Relaxed structures: HfC

In HfC, one C atom in 16 (5-fold site) was replaced by B or N. All runs used one cell of 32 atoms, in which the atoms and the lattice relaxed.

B substituting for C (5-fold site) in HfC (P63mc), 1 in 16, relaxed in PBEsol (VASP):
{"group": "P3m1", "cell": {"a": 7.583, "c": 9.304}, "sites": [["B", "1a", 0, 0, 0.464], ["C", "1a", 0, 0, 0.9628], ["C", "1b", "1/3", "2/3", 0.7257], ["C", "1c", "2/3", "1/3", 0.2266], ["C", "3d", 0.0001, 0.5, 0.4622], ["C", "3d", 0.1675, 0.335, 0.2239], ["C", "3d", 0.3347, 0.1674, 0.7268], ["C", "3d", 0.5001, 0.0003, 0.9623], ["Hf", "1a", 0, 0, 0.2177], ["Hf", "1a", 0, 0, 0.7227], ["Hf", "1b", "1/3", "2/3", 0.9678], ["Hf", "1c", "2/3", "1/3", 0.4663], ["Hf", "3d", 0.1699, 0.3397, 0.4657], ["Hf", "3d", 0.3336, 0.1668, 0.9662], ["Hf", "3d", 0.5, 0.0001, 0.7231], ["Hf", "3d", 0.5002, 0.0005, 0.2213]]}

N substituting for C (5-fold site) in HfC (P63mc), 1 in 16, relaxed in PBEsol (VASP):
{"group": "P3m1", "cell": {"a": 7.55, "c": 9.338}, "sites": [["C", "1a", 0, 0, 0.9657], ["C", "1b", "1/3", "2/3", 0.7314], ["C", "1c", "2/3", "1/3", 0.2317], ["C", "3d", 0.0024, 0.5012, 0.4654], ["C", "3d", 0.165, 0.3301, 0.2323], ["C", "3d", 0.3321, 0.1661, 0.7276], ["C", "3d", 0.5, 0, 0.9656], ["Hf", "1a", 0, 0, 0.2139], ["Hf", "1a", 0, 0, 0.7211], ["Hf", "1b", "1/3", "2/3", 0.9615], ["Hf", "1c", "2/3", "1/3", 0.4636], ["Hf", "3d", 0.0012, 0.5006, 0.7173], ["Hf", "3d", 0.165, 0.3299, 0.4628], ["Hf", "3d", 0.3346, 0.1673, 0.9613], ["Hf", "3d", 0.5001, 0.0003, 0.2185], ["N", "1a", 0, 0, 0.467]]}
